Relaxed structures: AuCuPb4Sn4

In AuCuPb4Sn4, every Pb atom was replaced by Si or Cd. Each began in the structure of AuCuPb4Sn4, and the atoms and the lattice relaxed within its symmetry.

AuCuPb4Sn4 (C2), unstable to distortion according to a learned potential, relaxed in PBE (GPAW):
{"group": "C2", "cell": {"a": 6.815, "b": 11.904, "c": 6.723, "beta": 90.15}, "sites": [["Au", "2a", 0, 0.9804, 0], ["Cu", "2b", 0, 0.4966, 0.5], ["Pb", "4c", 0.1717, 0.638, 0.8213], ["Pb", "4c", 0.1775, 0.1361, 0.6719], ["Sn", "4c", 0.1462, 0.3873, 0.1722], ["Sn", "4c", 0.1701, 0.8903, 0.3522]]}
